Relaxed structures: In5AlP6

In In5AlP6, one In atom in 10 (site 2 of 3) was replaced by Mg, Ge or Hg. All runs used one cell of 24 atoms, in which the atoms and the lattice relaxed.

Mg substituting for In (site 2 of 3) in In5AlP6 (Pmm2), 1 in 10, relaxed in r2SCAN (VASP):
24
Lattice="-4.0976 -0.0104 -5.8111 4.0976 -0.0104 -5.8111 0 -12.4045 -0.0221" pbc="T T T"
In -0.002 -4.249 -11.607
P 0.035 -10.327 -10.219
P 0.007 -2.119 -10.221
P 0.005 -6.232 -9.99
Mg 2.049 -10.279 -8.712
Al -2.049 -6.227 -8.705
Al 2.049 -6.228 -8.68
In -2.049 -2.126 -8.716
In 2.049 -2.122 -8.691
P 2.049 -12.41 -7.36
P -2.049 -12.41 -7.329
P -2.049 -8.161 -7.329
P 2.049 -8.158 -7.346
P -2.049 -4.285 -7.326
P 2.049 -4.281 -7.324
In 0.028 -12.385 -5.847
In 4.069 -12.385 -5.847
In 0.026 -8.214 -5.815
In 4.072 -8.214 -5.815
In 0.002 -4.239 -5.796
P -0.035 -10.317 -4.407
P -0.007 -2.109 -4.41
P -0.005 -6.222 -4.179
In 2.049 -10.278 -2.973

Mg substituting for In (site 2 of 3) in In5AlP6 (Pmm2), 1 in 10, relaxed in PBEsol (VASP):
24
Lattice="-4.0832 -0.0115 -5.7888 4.0832 -0.0115 -5.7888 0 -12.3595 -0.0245" pbc="T T T"
In -0.001 -4.233 -11.562
P 0.036 -10.294 -10.183
P 0.008 -2.113 -10.181
P 0.006 -6.212 -9.958
Mg 2.042 -10.242 -8.677
Al -2.042 -6.207 -8.674
Al 2.042 -6.203 -8.651
In -2.042 -2.117 -8.683
In 2.042 -2.119 -8.658
P -2.042 -12.365 -7.303
P 2.042 -12.371 -7.335
P -2.042 -8.141 -7.299
P 2.042 -8.13 -7.314
P -2.042 -4.264 -7.296
P 2.042 -4.261 -7.292
In 0.029 -12.344 -5.828
In 4.054 -12.344 -5.828
In 0.025 -8.185 -5.794
In 4.058 -8.185 -5.794
In 0.001 -4.222 -5.774
P -0.036 -10.283 -4.394
P -0.008 -2.102 -4.392
P -0.006 -6.201 -4.169
In 2.042 -10.242 -2.967

Ge substituting for In (site 2 of 3) in In5AlP6 (Pmm2), 1 in 10, relaxed in r2SCAN (VASP):
24
Lattice="-4.113 -0.0029 -5.7862 4.113 -0.0029 -5.7862 0 -12.3774 -0.0062" pbc="T T T"
In 0.001 -8.188 -11.563
P -0.004 -2.093 -10.179
P 0.073 -10.284 -10.089
P -0.003 -6.204 -9.941
In -2.056 -10.26 -8.678
Al -2.056 -6.193 -8.666
Al 2.056 -6.222 -8.667
P 2.056 -12.282 -7.335
P 2.056 -8.198 -7.324
P -2.056 -8.119 -7.282
P -2.056 -4.268 -7.287
P 2.056 -4.287 -7.298
P -2.056 -0.005 -7.272
In 0.001 -12.351 -5.804
In -0.001 -8.185 -5.777
In 0.006 -4.222 -5.786
In 4.107 -4.222 -5.786
P 0.004 -2.09 -4.393
P -0.073 -10.281 -4.303
P 0.003 -6.201 -4.155
Ge -2.056 -10.254 -2.901
In -2.056 -2.103 -2.895
In 2.056 -2.126 -2.907
In -0.001 -12.348 -0.018

Ge substituting for In (site 2 of 3) in In5AlP6 (Pmm2), 1 in 10, relaxed in PBEsol (VASP):
24
Lattice="-4.1019 -0.0024 -5.7588 4.1019 -0.0024 -5.7588 0 -12.3262 -0.0051" pbc="T T T"
In 0.001 -8.158 -11.508
P -0.005 -2.082 -10.13
P 0.074 -10.24 -10.035
P -0.004 -6.178 -9.9
In -2.051 -10.217 -8.635
Al -2.051 -6.165 -8.628
Al 2.051 -6.199 -8.63
P 2.051 -12.226 -7.296
P 2.051 -8.18 -7.289
P 2.051 -4.261 -7.265
P -2.051 -8.089 -7.243
P -2.051 -4.243 -7.248
P -2.051 -0.005 -7.236
In 0.001 -12.297 -5.774
In 0.007 -4.202 -5.761
In 4.095 -4.202 -5.761
In -0.001 -8.156 -5.749
P 0.005 -2.079 -4.371
P -0.074 -10.238 -4.276
P 0.004 -6.176 -4.141
Ge -2.051 -10.214 -2.887
In -2.051 -2.09 -2.883
In 2.051 -2.115 -2.894
In -0.001 -12.294 -0.016

Hg substituting for In (site 2 of 3) in In5AlP6 (Pmm2), 1 in 10, relaxed in r2SCAN (VASP):
24
Lattice="-4.117 -0.0111 -5.799 4.117 -0.0111 -5.799 0 -12.4037 -0.0236" pbc="T T T"
In -0.008 -8.217 -11.601
In 0.002 -4.251 -11.592
P 0.005 -10.332 -10.21
P 0.003 -2.123 -10.196
P 0.002 -6.232 -9.964
Hg 2.058 -10.251 -8.692
Al -2.058 -6.227 -8.687
Al 2.058 -6.214 -8.675
In 2.058 -2.129 -8.692
P 2.058 -12.413 -7.341
P -2.058 -8.161 -7.311
P 2.058 -8.137 -7.312
P -2.058 -4.291 -7.306
P 2.058 -4.281 -7.303
P -2.058 -0.015 -7.291
In 0.013 -12.397 -5.842
In 0.008 -8.206 -5.802
In -0.002 -4.24 -5.793
P -0.005 -10.321 -4.411
P -0.003 -2.112 -4.397
P -0.002 -6.22 -4.165
In 2.058 -10.284 -2.945
In 2.058 -2.128 -2.91
In -0.013 -12.386 -0.043

Hg substituting for In (site 2 of 3) in In5AlP6 (Pmm2), 1 in 10, relaxed in PBEsol (VASP):
24
Lattice="-4.1023 -0.0094 -5.7804 4.1023 -0.0094 -5.7804 0 -12.336 -0.02" pbc="T T T"
In 0.002 -4.222 -11.551
P 0.014 -10.273 -10.167
P 0.004 -2.105 -10.159
P 0.002 -6.197 -9.936
Hg 2.051 -10.198 -8.674
Al -2.051 -6.193 -8.659
In 2.051 -2.111 -8.659
Al 2.051 -6.183 -8.648
P -2.051 -12.346 -7.286
P 2.051 -12.331 -7.315
P -2.051 -8.123 -7.281
P 2.051 -8.108 -7.287
P -2.051 -4.258 -7.277
P 2.051 -4.25 -7.272
In 0.017 -12.327 -5.821
In 4.085 -12.327 -5.821
In 0.012 -8.164 -5.784
In 4.091 -8.164 -5.784
In -0.002 -4.213 -5.77
P -0.014 -10.263 -4.387
P -0.004 -2.096 -4.378
P -0.002 -6.187 -4.155
In 2.051 -10.229 -2.941
In 2.051 -2.112 -2.898
